Relaxed structures from a DFT study of interstitial Pt in SiO2 (P3221)

They can include metastable forms and reference structures, such as a clean host or a free molecule. Learned potentials proposed many of the starting structures, and made any amorphous part.

A periodic cell (O108PtSi54, charge -2), relaxed in r2SCAN:
163
Lattice="7.3794 -4.2605 -10.8317 0 8.521 -10.8317 7.3794 4.2605 10.8317" pbc="T T T"
O 8.915 5.512 -17.709
O 5.644 3.615 -16.903
Si 6.238 2.263 -16.278
Si 8.587 6.334 -16.339
O 7.699 2.453 -15.629
O 7.504 5.442 -15.582
O 10.017 6.604 -15.608
Si 6.389 6.109 -14.459
Si 8.693 2.012 -14.441
Si 11.054 6.255 -14.441
O 5.812 4.649 -13.867
O 8.191 0.623 -13.781
O 7.637 6.943 -13.764
O 10.632 4.897 -13.682
O 11.16 7.449 -13.354
O 8.752 3.114 -13.267
Pt 5.045 7.5 -13.088
Si 4.828 4.235 -12.664
Si 7.231 0.027 -12.623
Si 9.662 4.249 -12.567
O 6.278 1.17 -12.005
O 3.774 5.28 -12.011
O 8.717 5.304 -11.84
O 13.036 7.902 -11.513
O 8.14 -0.566 -11.422
O 10.61 3.599 -11.427
O 5.724 3.662 -11.423
O 8.083 7.897 -11.439
O 3 7.972 -11.389
Si 3.872 6.597 -11.009
Si 13.588 6.537 -10.856
Si 8.639 -1.975 -10.803
Si 6.234 2.271 -10.815
Si 8.626 6.543 -10.809
O 7.705 2.428 -10.17
O 10.118 6.798 -10.207
O 5.173 6.799 -10.053
O 2.801 6.011 -9.841
O 12.581 6.042 -9.693
O 7.654 -2.466 -9.624
O 10.16 1.712 -9.616
O 5.235 1.758 -9.648
O 7.684 6.037 -9.584
Si 1.391 6.262 -9.152
Si 11.116 6.28 -9.059
Si 6.185 -2.234 -9.006
Si 3.773 1.999 -9.016
Si 8.692 1.959 -8.981
Si 6.213 6.264 -8.97
O 3.442 9.07 -8.467
O 10.604 4.885 -8.427
O 8.136 9.16 -8.372
O 13.028 9.169 -8.369
O 8.182 0.598 -8.29
O 5.721 4.855 -8.343
O 1.481 7.369 -7.97
O 6.223 -1.09 -7.874
O 8.747 3.124 -7.861
O 11.179 7.379 -7.877
O 3.818 3.113 -7.846
O 6.313 7.341 -7.763
Si 2.413 8.524 -7.346
Si 7.201 -0.027 -7.154
Si 4.749 4.263 -7.205
Si 9.689 4.278 -7.245
Si 7.234 8.525 -7.191
Si 12.094 8.529 -7.21
O 13.715 5.442 -6.65
O 11.198 1.132 -6.572
O 3.813 5.42 -6.585
O 8.775 5.43 -6.583
O 6.266 9.648 -6.556
O 11.12 9.642 -6.57
O 6.294 1.157 -6.537
O 0.816 3.678 -6.119
O 10.653 3.661 -6.107
O 3.243 7.927 -6.082
O 8.069 -0.72 -5.998
O 3.327 -0.6 -6.03
O 5.648 3.647 -6.018
O 8.209 7.943 -6.031
Si 3.842 -2.007 -5.397
Si 1.331 2.317 -5.429
Si 6.202 2.275 -5.375
Si 11.13 2.279 -5.425
Si 8.716 6.542 -5.41
Si 3.765 6.552 -5.432
O 5.347 -1.899 -4.901
O 12.595 2.514 -4.786
O 2.771 2.621 -4.771
O 7.658 2.589 -4.77
O 10.171 6.748 -4.752
O 5.232 6.786 -4.797
O 10.117 1.845 -4.259
O 7.689 6.037 -4.267
O 12.628 5.957 -4.299
O 5.152 10.291 -4.251
O 5.174 1.761 -4.237
O 2.782 6.06 -4.247
O 10.163 10.352 -4.229
Si 3.728 2.048 -3.592
Si 13.607 2.034 -3.623
Si 8.647 2.051 -3.593
Si 11.196 6.227 -3.609
Si 6.229 6.28 -3.631
Si 8.686 10.537 -3.618
O 3.005 0.742 -2.99
O 8.138 0.718 -2.963
O 13.09 0.65 -2.977
O 10.677 4.837 -2.979
O 5.685 4.909 -2.99
O 8.192 9.146 -2.962
O 13.681 3.146 -2.451
O 8.729 3.208 -2.462
O 6.31 7.396 -2.465
O 8.65 11.672 -2.467
O 3.856 3.13 -2.404
O 11.271 7.296 -2.413
Si 7.17 -0.209 -1.96
Si 12.114 0.027 -1.843
Si 2.153 0.057 -1.791
Si 4.808 4.275 -1.788
Si 9.7 4.293 -1.812
Si 7.237 8.54 -1.809
O 1.2 1.201 -1.169
O 6.506 1.244 -1.223
O 11.206 1.183 -1.183
O 8.795 5.48 -1.203
O 6.278 9.673 -1.185
O 3.836 5.388 -1.139
O 5.787 3.716 -0.645
O 10.593 3.666 -0.616
O 8.145 7.932 -0.619
Si 6.34 2.291 -0.067
Si 11.124 2.275 0.003
Si 3.764 6.489 0.037
Si 8.704 6.553 -0.003
O 2.747 2.445 0.625
O 12.591 2.515 0.629
O 7.665 11.044 0.606
O 7.727 2.622 0.712
O 5.233 6.74 0.65
O 10.156 6.767 0.653
O 5.283 1.822 1.077
O 10.153 1.757 1.186
O 7.705 6.015 1.15
Si 3.837 1.982 1.739
Si 8.696 2.02 1.84
Si 6.253 6.258 1.804
O 8.213 9.155 2.366
O 5.732 4.899 2.486
O 10.637 4.871 2.451
O 3.865 3.111 2.909
O 6.331 7.409 2.932
O 8.809 3.095 3.047
Si 7.277 8.567 3.54
Si 4.759 4.253 3.604
Si 9.746 4.254 3.654
O 8.818 5.415 4.287
O 5.679 3.634 4.782
Si 6.181 2.248 5.435
O 7.653 2.468 6.055
O 7.684 6.088 6.552

A periodic cell (O48PtSi24, charge -2), relaxed in r2SCAN:
73
Lattice="-4.9196 -8.521 0 -9.8392 0 0 0 0 -10.8317" pbc="T T T"
Pt -11.217 -8.135 -10.782
Si -8.418 -6.146 -10.782
Si -1.167 -1.975 -10.827
O -6.907 -5.992 -10.252
O -9.559 -1.736 -10.177
O -4.674 -1.567 -10.215
O -12.058 -5.71 -9.868
O -4.472 -6.858 -9.706
O -7.109 -2.563 -9.682
O -2.201 -2.331 -9.645
O -9.344 -6.448 -9.495
Si -5.894 -6.518 -9.102
Si -10.923 -6.438 -8.968
Si -8.509 -2.146 -9.021
Si -3.676 -2.067 -9.049
O -6.541 -7.834 -8.393
O -4.166 -3.438 -8.37
O -9.088 -3.419 -8.213
O -11.191 -7.775 -8.034
O -8.365 -0.928 -7.974
O -5.86 -5.389 -7.929
O -3.607 -0.933 -7.888
O -10.841 -5.356 -7.734
Si -5.042 -4.185 -7.257
Si -12.358 -8.421 -7.155
Si -7.536 -8.359 -7.24
Si -10.051 -4.132 -7.135
O -13.322 -7.272 -6.553
O -8.374 -7.156 -6.575
O -11.183 -3.091 -6.61
O -6.06 -3.121 -6.593
O -4.1 -4.766 -6.074
O -1.755 -0.542 -6.062
O -9.124 -4.694 -5.917
O -6.723 -0.667 -5.929
Si -1.285 -1.962 -5.46
Si -3.633 -6.158 -5.399
Si -8.598 -6.114 -5.356
Si -6.168 -2.066 -5.371
O -9.585 -1.917 -5.024
O -4.712 -1.826 -4.72
O -12.083 -5.894 -4.632
O -7.192 -5.845 -4.619
O -4.741 -6.686 -4.358
O -9.647 -6.766 -4.312
O -7.182 -2.651 -4.276
O -2.221 -2.376 -4.208
Si -8.662 -2.282 -3.736
Si -6.118 -6.446 -3.565
Si -11.07 -6.566 -3.548
Si -3.688 -2.228 -3.536
O -11.644 -7.965 -3.04
O -6.702 -7.847 -3.014
O -9.22 -3.616 -3.017
O -4.124 -3.604 -2.852
O -8.753 -0.99 -2.831
O -5.929 -5.409 -2.36
O -3.64 -1.054 -2.426
O -10.861 -5.505 -2.346
Si -7.649 -0.194 -1.851
Si -7.561 -8.47 -1.801
Si -9.999 -4.274 -1.772
Si -4.799 -4.477 -1.642
O -6.888 -1.69 -1.487
O -13.735 -7.727 -1.228
O -8.429 -7.326 -1.069
O -10.955 -3.173 -1.079
O -3.654 -5.311 -0.94
O -8.926 -4.794 -0.677
O -1.67 -0.633 -0.721
O -5.539 -3.555 -0.578
Si -6.122 -2.102 -0.086
Si -13.105 -6.676 -0.037

A periodic cell (O108PtSi54, charge -2), relaxed in r2SCAN:
163
Lattice="7.3794 -4.2605 -10.8317 0 8.521 -10.8317 7.3794 4.2605 10.8317" pbc="T T T"
O 8.851 5.481 -17.457
O 5.767 3.682 -16.856
Si 6.202 2.221 -16.329
O 7.724 2.25 -15.85
O 7.672 5.992 -15.167
Si 8.655 2.028 -14.544
Si 6.265 6.197 -14.417
Si 11.115 6.231 -14.44
O 5.664 4.804 -13.868
O 10.537 4.848 -13.911
O 8.193 0.659 -13.796
O 8.451 3.343 -13.674
O 11.263 7.336 -13.262
O 6.364 7.238 -13.202
Si 9.588 4.146 -12.723
Si 7.293 0.019 -12.63
Si 4.79 4.222 -12.645
O 10.321 2.655 -12.357
O 8.479 5.252 -12.164
O 3.858 5.372 -11.998
O 6.343 1.126 -11.946
O 8.446 7.644 -11.55
O 8.244 -0.628 -11.492
O 5.715 3.629 -11.467
O 3.312 7.871 -11.495
O 13.163 7.926 -11.486
Si 8.961 6.195 -10.855
Si 6.273 2.273 -10.81
Pt 10.929 4.679 -10.775
Si 3.851 6.496 -10.832
Si 13.677 6.6 -10.728
O 7.714 2.543 -10.17
O 5.321 6.696 -10.211
O 10.109 7.071 -9.94
O 7.808 5.873 -9.691
O 7.795 -2.455 -9.629
O 5.269 1.774 -9.64
O 10.187 1.789 -9.648
O 2.849 6.027 -9.647
O 12.775 6.305 -9.423
Si 6.38 6.2 -9.077
Si 6.32 -2.221 -9.021
Si 3.822 2.016 -8.98
Si 8.759 2.095 -9.021
Si 1.387 6.303 -9.018
Si 11.178 6.347 -8.939
O 5.785 4.864 -8.373
O 3.361 9.152 -8.389
O 8.226 0.721 -8.342
O 13.19 9.208 -8.326
O 8.322 9.134 -8.246
O 10.787 5.075 -7.978
O 6.339 -1.049 -7.91
O 8.815 3.228 -7.873
O 1.464 7.426 -7.864
O 6.428 7.358 -7.933
O 3.895 3.146 -7.825
O 11.236 7.509 -7.765
Si 7.268 0.076 -7.227
Si 4.843 4.299 -7.199
Si 7.287 8.496 -7.191
Si 2.399 8.57 -7.225
Si 12.216 8.601 -7.179
Si 9.696 4.325 -7.092
O 13.536 5.375 -6.677
O 6.312 1.204 -6.585
O 11.243 1.164 -6.555
O 3.917 5.462 -6.584
O 6.307 9.645 -6.605
O 11.321 9.789 -6.547
O 8.648 5.376 -6.446
O 8.16 -0.575 -6.05
O 0.72 3.66 -6.081
O 3.263 -0.536 -5.952
O 5.751 3.687 -6.003
O 3.307 7.952 -6.047
O 10.503 3.604 -5.886
O 8.11 7.892 -5.937
Si 8.708 -1.959 -5.427
Si 1.289 2.306 -5.419
Si 6.246 2.281 -5.384
Si 3.796 6.558 -5.395
Si 3.796 -1.936 -5.345
Si 11.119 2.228 -5.347
Si 8.635 6.508 -5.301
O 10.14 -1.668 -4.754
O 5.226 -1.695 -4.662
O 2.737 2.548 -4.743
O 7.694 2.46 -4.699
O 12.578 2.521 -4.723
O 10.117 6.725 -4.705
O 5.244 6.802 -4.727
O 5.2 1.755 -4.276
O 2.765 6.019 -4.293
O 12.611 6.02 -4.283
O 5.191 10.278 -4.295
O 10.123 10.276 -4.253
O 10.15 1.633 -4.197
O 7.662 6.037 -4.099
Si 3.753 1.991 -3.608
Si 13.608 2.014 -3.587
Si 11.169 6.215 -3.593
Si 8.666 10.512 -3.6
Si 8.697 1.915 -3.547
Si 6.178 6.296 -3.51
O 3.225 0.589 -3.006
O 13.081 0.629 -2.96
O 10.693 4.809 -2.956
O 8.138 0.554 -2.915
O 5.604 4.931 -2.898
O 8.128 9.149 -2.933
O 3.872 3.039 -2.398
O 8.826 3.049 -2.4
O 13.724 3.128 -2.425
O 11.23 7.308 -2.404
O 6.257 7.425 -2.358
O 8.756 11.625 -2.431
Si 2.341 -0.03 -1.8
Si 12.17 -0.026 -1.791
Si 9.755 4.207 -1.781
Si 7.389 -0.232 -1.701
Si 4.872 4.114 -1.703
Si 7.239 8.533 -1.726
O 8.838 5.374 -1.155
O 1.416 1.114 -1.142
O 11.237 1.114 -1.129
O 6.37 9.668 -0.992
O 6.45 0.805 -0.893
O 6.048 3.356 -0.895
O 4.071 4.975 -0.665
O 10.688 3.613 -0.602
O 8.241 7.874 -0.643
Si 3.722 6.51 -0.112
Si 6.412 2.109 0.034
Si 11.234 2.234 0.034
Si 1.391 2.263 -0.004
Si 8.736 6.489 0.01
O 5.275 6.8 0.507
O 2.869 2.454 0.598
O 12.727 2.477 0.596
O 7.81 11.107 0.631
O 7.847 2.413 0.705
O 10.173 6.742 0.697
O 7.699 5.977 1.134
O 5.342 1.859 1.22
O 10.311 1.784 1.279
Si 6.208 6.277 1.702
Si 3.853 2.028 1.8
Si 8.835 1.966 1.898
O 5.676 4.919 2.402
O 10.7 4.895 2.515
O 8.186 9.203 2.46
O 6.315 7.393 2.87
O 3.826 3.149 2.965
O 8.845 3.122 3.033
Si 4.779 4.294 3.586
Si 7.19 8.549 3.56
Si 9.741 4.296 3.668
O 8.779 5.449 4.25
O 5.734 3.639 4.721
Si 6.212 2.248 5.39
O 7.661 2.488 6.068
O 7.671 6.031 6.567

A periodic cell (O48PtSi24, charge -2), relaxed in r2SCAN:
73
Lattice="-4.9196 -8.521 0 -9.8392 0 0 0 0 -10.8317" pbc="T T T"
Si -10.99 -2.054 -10.779
O -4.571 -1.743 -10.358
O -7.08 -6.042 -10.191
Pt -7.377 -0.028 -10.232
O -11.981 -5.756 -10.115
O -9.536 -1.953 -10.131
O -4.591 -6.724 -9.757
O -9.51 -6.823 -9.679
O -6.935 -2.599 -9.621
O -2.174 -2.453 -9.602
Si -10.988 -6.531 -9.066
Si -6.017 -6.492 -9.066
Si -3.681 -2.168 -9.1
Si -8.387 -2.241 -9.019
O -6.517 -7.866 -8.358
O -4.21 -3.493 -8.354
O -8.876 -3.605 -8.277
O -11.398 -7.755 -8.043
O -3.615 -0.995 -7.97
O -10.781 -5.36 -7.929
O -5.986 -5.36 -7.901
O -8.424 -1.124 -7.803
Si -7.535 -8.475 -7.258
Si -9.905 -4.234 -7.225
Si -5.13 -4.171 -7.231
Si -12.482 -8.477 -7.097
O -13.486 -7.337 -6.554
O -8.409 -7.303 -6.584
O -10.896 -3.114 -6.608
O -6.087 -3.082 -6.517
O -4.177 -4.795 -6.079
O -1.773 -0.668 -6.075
O -9.033 -4.833 -5.993
O -6.714 -0.597 -5.889
Si -8.539 -6.233 -5.379
Si -3.644 -6.17 -5.431
Si -1.223 -2.04 -5.419
Si -6.173 -1.996 -5.309
O -12.002 -5.902 -4.859
O -7.107 -6.023 -4.675
O -9.648 -1.753 -4.711
O -4.701 -1.754 -4.701
O -9.593 -6.759 -4.284
O -4.63 -6.675 -4.273
O -2.274 -2.614 -4.33
O -7.195 -2.53 -4.193
Si -11.075 -6.516 -3.661
Si -6.054 -6.54 -3.554
Si -3.679 -2.308 -3.576
Si -8.627 -2.192 -3.516
O -11.678 -7.873 -3.139
O -6.528 -7.97 -2.982
O -9.134 -3.602 -2.907
O -4.273 -3.643 -2.92
O -10.959 -5.414 -2.479
O -3.4 -1.214 -2.441
O -8.603 -1.047 -2.405
O -6.009 -5.497 -2.343
Si -10.051 -4.29 -1.78
Si -2.524 -0.049 -1.79
Si -5.113 -4.314 -1.685
Si -7.453 -0.011 -1.736
O -6.118 -1.074 -1.615
O -13.346 -7.085 -1.53
O -8.388 -7.41 -1.186
O -11.007 -3.176 -1.113
O -6.137 -3.372 -0.938
O -9.105 -4.944 -0.647
O -4.058 -4.83 -0.597
O -1.598 -0.641 -0.603
Si -6.102 -1.895 -0.164
Si -13.329 -6.287 -0.101
Si -8.525 -6.305 -0.012

A periodic cell (O48PtSi24, charge -1, atomic moments summing to 0.8 μB), relaxed in r2SCAN:
73
Lattice="-4.9196 -8.521 0 -9.8392 0 0 0 0 -10.8317" pbc="T T T"
Si -8.75 -6.538 -10.759
Si -10.895 -1.972 -10.729
Pt -7.191 -3.804 -10.45
O -12.116 -5.965 -10.151
O -4.49 -1.719 -10.225
O -7.322 -6.25 -10.057
O -9.467 -1.606 -10.1
O -4.756 -6.733 -9.813
O -9.773 -6.987 -9.614
O -2.073 -2.479 -9.578
O -6.813 -1.83 -9.166
Si -6.13 -6.591 -9.005
Si -11.18 -6.527 -8.962
Si -3.582 -2.25 -9.022
Si -8.408 -2.196 -8.981
O -9.031 -3.592 -8.362
O -4.117 -3.645 -8.387
O -6.517 -7.981 -8.299
O -11.843 -7.765 -8.221
O -10.922 -5.355 -7.889
O -6.008 -5.447 -7.875
O -3.51 -1.178 -7.797
O -8.682 -1.18 -7.679
Si -5.072 -4.281 -7.256
Si -9.968 -4.238 -7.239
Si -7.707 -0.065 -7.075
Si -2.567 -0.049 -7.148
O -6.017 -3.176 -6.566
O -10.914 -3.124 -6.567
O -8.414 -7.399 -6.53
O -13.559 -7.519 -6.293
O -9.046 -4.894 -6.08
O -4.14 -4.928 -6.102
O -6.618 -0.67 -6.027
O -1.631 -0.627 -5.965
Si -8.519 -6.25 -5.398
Si -10.903 -2.024 -5.396
Si -6.049 -2.047 -5.414
Si -3.669 -6.249 -5.31
O -12.001 -6.016 -4.786
O -4.559 -1.828 -4.822
O -7.078 -5.972 -4.733
O -9.45 -1.834 -4.73
O -9.534 -6.721 -4.231
O -7.012 -2.57 -4.222
O -2.047 -2.561 -4.249
O -4.631 -6.584 -4.059
Si -3.534 -2.347 -3.676
Si -11.005 -6.487 -3.607
Si -6.119 -6.356 -3.487
Si -8.45 -2.301 -3.545
O -3.977 -3.799 -3.126
O -11.493 -7.869 -2.945
O -8.965 -3.673 -2.853
O -6.627 -7.72 -2.804
O -3.399 -1.198 -2.56
O -10.969 -5.325 -2.483
O -6.11 -5.155 -2.402
O -8.399 -1.134 -2.436
Si -5.003 -4.069 -1.881
Si -12.415 -8.495 -1.762
Si -2.6 -0.066 -1.777
Si -9.972 -4.292 -1.75
O -5.522 -2.597 -1.548
O -13.39 -7.321 -1.216
O -8.619 -7.629 -1.084
O -10.795 -3.133 -1.02
O -4.153 -4.794 -0.697
O -9.182 -5.141 -0.613
O -1.635 -0.655 -0.631
O -6.595 -0.513 -0.554
Si -3.688 -6.198 -0.066
Si -6.021 -1.975 -0.007

A periodic cell (O108PtSi54, charge -1, atomic moments summing to 0.8 μB), relaxed in r2SCAN:
163
Lattice="7.3794 -4.2605 -10.8317 0 8.521 -10.8317 7.3794 4.2605 10.8317" pbc="T T T"
O 8.707 5.356 -17.406
O 5.67 3.645 -16.872
Si 6.223 2.271 -16.25
O 7.682 2.522 -15.613
O 7.677 6.05 -15.091
Si 6.217 6.275 -14.451
Si 11.106 6.302 -14.474
Si 8.68 2.017 -14.445
O 8.161 0.64 -13.806
O 5.709 4.884 -13.809
O 10.616 4.92 -13.801
O 8.745 3.151 -13.293
O 6.279 7.382 -13.274
O 11.117 7.465 -13.349
Si 4.749 4.291 -12.653
Si 7.244 0.017 -12.617
Si 9.684 4.285 -12.643
O 6.283 1.193 -12.036
O 8.759 5.439 -12
O 3.823 5.462 -12.046
O 10.612 3.648 -11.484
O 5.655 3.672 -11.467
O 8.154 7.946 -11.499
O 3.24 7.988 -11.526
O 8.16 -0.537 -11.433
O 12.886 7.686 -11.448
Si 6.209 2.284 -10.851
Si 3.717 6.594 -10.891
Si 11.122 2.263 -10.829
Si 13.429 6.321 -10.781
Si 8.65 6.56 -10.845
Pt 7.487 -3.796 -10.502
O 7.663 2.556 -10.202
O 5.154 6.815 -10.192
O 10.079 6.806 -10.143
O 2.683 6.049 -9.772
O 5.212 1.773 -9.684
O 10.11 1.787 -9.665
O 7.616 6.053 -9.715
O 12.459 5.866 -9.597
O 7.908 -1.886 -9.209
Si 6.17 6.297 -9.054
Si 6.294 -2.183 -9
Si 3.764 1.999 -9.021
Si 8.637 1.994 -9.035
Si 1.278 6.198 -9.012
Si 11.035 6.262 -8.962
O 8.075 0.636 -8.417
O 5.655 4.906 -8.426
O 3.218 9.141 -8.41
O 8.161 9.146 -8.383
O 10.475 4.897 -8.336
O 13.013 9.259 -8.291
O 1.366 7.33 -7.865
O 6.27 7.399 -7.874
O 6.078 -1.072 -7.769
O 3.849 3.104 -7.843
O 8.7 3.07 -7.823
O 11.187 7.4 -7.836
Si 7.149 0.003 -7.25
Si 2.284 8.517 -7.255
Si 9.619 4.207 -7.163
Si 4.766 4.28 -7.233
Si 7.224 8.524 -7.222
Si 12.103 8.565 -7.179
O 11.197 1.126 -6.565
O 6.316 1.227 -6.599
O 3.806 5.41 -6.598
O 13.698 5.415 -6.587
O 8.677 5.329 -6.5
O 11.111 9.628 -6.481
O 6.308 9.659 -6.541
O 3.207 -0.613 -6.05
O 8.124 -0.62 -6.104
O 5.752 3.733 -6.077
O 3.245 7.913 -6.09
O 8.164 7.871 -6.081
O 0.756 3.627 -5.973
O 10.62 3.612 -6.038
Si 8.651 -1.996 -5.463
Si 6.296 2.345 -5.453
Si 3.729 -1.978 -5.375
Si 1.315 2.234 -5.377
Si 11.159 2.232 -5.389
Si 3.756 6.535 -5.437
Si 8.68 6.507 -5.402
O 5.206 -1.753 -4.773
O 10.124 -1.766 -4.838
O 2.793 2.459 -4.777
O 7.767 2.575 -4.822
O 5.23 6.738 -4.806
O 10.154 6.743 -4.798
O 12.621 2.437 -4.746
O 5.325 1.856 -4.274
O 12.607 6.008 -4.253
O 2.764 6.052 -4.257
O 10.168 1.746 -4.207
O 7.705 6.044 -4.207
O 5.209 10.329 -4.238
O 10.124 10.344 -4.176
Si 3.85 1.98 -3.642
Si 8.692 2.022 -3.618
Si 13.632 1.971 -3.562
Si 6.22 6.247 -3.625
Si 11.149 6.262 -3.615
Si 8.668 10.641 -3.553
O 3.484 0.497 -3.114
O 8.107 0.651 -3.006
O 10.613 4.891 -2.959
O 13.117 0.594 -2.883
O 5.718 4.883 -2.948
O 8.12 9.285 -2.868
O 3.905 3.104 -2.484
O 13.688 3.138 -2.453
O 6.291 7.386 -2.488
O 11.198 7.402 -2.47
O 8.75 3.124 -2.438
Si 2.423 0.171 -1.914
Si 7.196 0.031 -1.823
Si 12.104 -0.012 -1.779
Si 4.774 4.254 -1.793
Si 9.687 4.264 -1.791
Si 7.199 8.511 -1.799
O 1.828 1.614 -1.577
O 6.263 1.167 -1.166
O 3.832 5.405 -1.16
O 11.252 1.162 -1.093
O 8.745 5.403 -1.148
O 6.134 9.506 -1.125
O 8.152 7.896 -0.65
O 5.705 3.663 -0.609
O 10.619 3.656 -0.63
Si 1.324 2.259 -0.051
Si 6.216 2.268 0.021
Si 8.675 6.523 0.012
Si 11.192 2.308 0.054
O 2.84 2.543 0.57
O 7.698 2.489 0.623
O 12.617 2.633 0.696
O 5.197 6.773 0.66
O 10.128 6.777 0.659
O 7.508 10.778 0.717
O 5.25 1.762 1.209
O 10.163 1.789 1.197
O 7.662 6.028 1.169
Si 3.742 2.009 1.772
Si 8.69 2.008 1.805
Si 6.205 6.264 1.817
O 5.675 4.88 2.444
O 10.601 4.882 2.443
O 8.255 9.061 2.521
O 3.82 3.097 2.978
O 8.72 3.132 2.967
O 6.297 7.373 2.992
Si 4.745 4.246 3.606
Si 9.669 4.267 3.61
Si 7.248 8.495 3.656
O 8.738 5.421 4.245
O 5.704 3.649 4.761
Si 6.225 2.282 5.428
O 7.675 2.544 6.075
O 7.694 5.96 6.602
O 8.749 3.314 8.36

A periodic cell (O48PtSi24, charge -1, atomic moments summing to 0.9 μB), relaxed in r2SCAN:
73
Lattice="-4.9196 -8.521 0 -9.8392 0 0 0 0 -10.8317" pbc="T T T"
Si -1.194 -2.035 -10.793
Si -6.061 -1.871 -10.763
O -9.554 -1.886 -10.16
O -7.204 -6.095 -10.127
O -12.071 -6.044 -10.15
O -4.738 -1.41 -9.859
O -9.631 -6.904 -9.712
O -4.701 -6.786 -9.722
O -2.257 -2.409 -9.648
O -6.996 -2.298 -9.424
Si -11.057 -6.597 -9.028
Si -6.125 -6.553 -9.015
Si -8.527 -2.28 -8.965
Si -3.686 -2.157 -8.928
O -11.591 -7.959 -8.363
O -8.976 -3.722 -8.377
O -4.216 -3.598 -8.409
O -6.613 -7.931 -8.332
O -10.881 -5.465 -7.878
O -6.024 -5.422 -7.864
O -8.639 -1.156 -7.796
O -3.463 -1.223 -7.625
Si -9.95 -4.317 -7.23
Si -5.104 -4.253 -7.236
Si -7.624 -0.045 -7.212
Si -2.54 -0.024 -7.098
O -13.442 -7.362 -6.641
O -10.855 -3.121 -6.643
O -6.058 -3.159 -6.539
O -8.384 -7.404 -6.434
O -4.112 -4.86 -6.107
O -9.061 -4.922 -6.025
O -6.701 -0.666 -6.037
O -1.542 -0.611 -5.979
Si -3.616 -6.255 -5.472
Si -10.948 -2.063 -5.416
Si -6.133 -2.032 -5.383
Si -8.507 -6.254 -5.309
O -11.972 -6.091 -4.855
O -4.669 -1.758 -4.77
O -9.531 -1.859 -4.703
O -7.074 -5.945 -4.641
O -2.205 -2.652 -4.39
O -4.604 -6.792 -4.333
O -9.54 -6.744 -4.16
O -7.116 -2.557 -4.217
Si -3.628 -2.359 -3.675
Si -11.054 -6.586 -3.622
Si -5.996 -6.536 -3.571
Si -8.543 -2.336 -3.494
O -4.176 -3.751 -3.088
O -11.571 -7.975 -2.993
O -6.533 -7.949 -3.014
O -9.268 -3.72 -2.982
O -3.385 -1.212 -2.571
O -11.117 -5.475 -2.442
O -8.568 -1.114 -2.418
O -5.778 -5.563 -2.341
Si -2.534 -0.068 -1.863
Si -12.514 -8.504 -1.771
Si -10.172 -4.354 -1.796
Si -5.1 -4.138 -1.751
O -8.434 -7.479 -1.203
O -13.437 -7.302 -1.22
Pt -7.242 -3.506 -1.175
O -5.093 -2.521 -1.156
O -11.032 -3.203 -1.086
O -9.206 -5.04 -0.672
O -1.601 -0.648 -0.674
O -4.138 -4.794 -0.574
O -6.681 -0.463 -0.534
Si -8.608 -6.407 -0.014
Si -3.681 -6.219 -0.022
